Relaxed structures: V3Mo13

In V3Mo13, every V atom was replaced by Zr or Nb. Each began in the structure of V3Mo13, and the atoms and the lattice relaxed within its symmetry.

V3Mo13 (Amm2), relaxed in PBEsol:
{"group": "Amm2", "cell": {"a": 8.739, "b": 6.205, "c": 8.776}, "sites": [["Mo", "2a", 0, 0, 0.5043], ["Mo", "2b", 0.5, 0, 0.5042], ["Mo", "2b", 0.5, 0, 0.9997], ["Mo", "4c", 0.2486, 0, 0.251], ["Mo", "4d", 0, 0.2473, 0.7524], ["Mo", "4e", 0.5, 0.2476, 0.752], ["Mo", "8f", 0.2483, 0.2486, 0.002], ["V", "2a", 0, 0, 0.9997], ["V", "4c", 0.2484, 0, 0.7533]]}

Zr3Mo13 (Amm2), relaxed in PBEsol:
{"group": "Amm2", "cell": {"a": 8.979, "b": 6.383, "c": 9.034}, "sites": [["Mo", "2a", 0, 0, 0.5011], ["Mo", "2b", 0.5, 0, 0.0027], ["Mo", "2b", 0.5, 0, 0.5013], ["Mo", "4c", 0.2528, 0, 0.2526], ["Mo", "4d", 0, 0.2423, 0.2513], ["Mo", "4e", 0.5, 0.2431, 0.2522], ["Mo", "8f", 0.2566, 0.2463, 0.5023], ["Zr", "2a", 0, 0, 0.0027], ["Zr", "4c", 0.252, 0, 0.7518]]}

Nb3Mo13 (Amm2), relaxed in PBEsol:
{"group": "Amm2", "cell": {"a": 8.909, "b": 6.318, "c": 8.919}, "sites": [["Mo", "2a", 0, 0, 0.5021], ["Mo", "2b", 0.5, 0, 0.0021], ["Mo", "2b", 0.5, 0, 0.502], ["Mo", "4c", 0.2511, 0, 0.2521], ["Mo", "4d", 0, 0.2477, 0.2521], ["Mo", "4e", 0.5, 0.2477, 0.252], ["Mo", "8f", 0.2525, 0.2489, 0.5021], ["Nb", "2a", 0, 0, 0.002], ["Nb", "4c", 0.251, 0, 0.7521]]}

Zr3Mo13 (Amm2), held on the lattice of V3Mo13, relaxed in r2SCAN:
{"group": "Amm2", "cell": {"a": 8.791, "b": 6.241, "c": 8.849}, "sites": [["Mo", "2a", 0, 0, 0.5012], ["Mo", "2b", 0.5, 0, 0.0026], ["Mo", "2b", 0.5, 0, 0.5017], ["Mo", "4c", 0.2525, 0, 0.2526], ["Mo", "4d", 0, 0.2439, 0.2508], ["Mo", "4e", 0.5, 0.2448, 0.2524], ["Mo", "8f", 0.2556, 0.2471, 0.5025], ["Zr", "2a", 0, 0, 0.0025], ["Zr", "4c", 0.2514, 0, 0.7519]]}

Zr3Mo13 (Amm2), held on the lattice of V3Mo13, relaxed in PBEsol:
{"group": "Amm2", "cell": {"a": 8.739, "b": 6.205, "c": 8.776}, "sites": [["Mo", "2a", 0, 0, 0.5009], ["Mo", "2b", 0.5, 0, 0.0029], ["Mo", "2b", 0.5, 0, 0.5015], ["Mo", "4c", 0.2524, 0, 0.2527], ["Mo", "4d", 0, 0.2445, 0.2509], ["Mo", "4e", 0.5, 0.2453, 0.2523], ["Mo", "8f", 0.2551, 0.2473, 0.5025], ["Zr", "2a", 0, 0, 0.0026], ["Zr", "4c", 0.2514, 0, 0.7518]]}
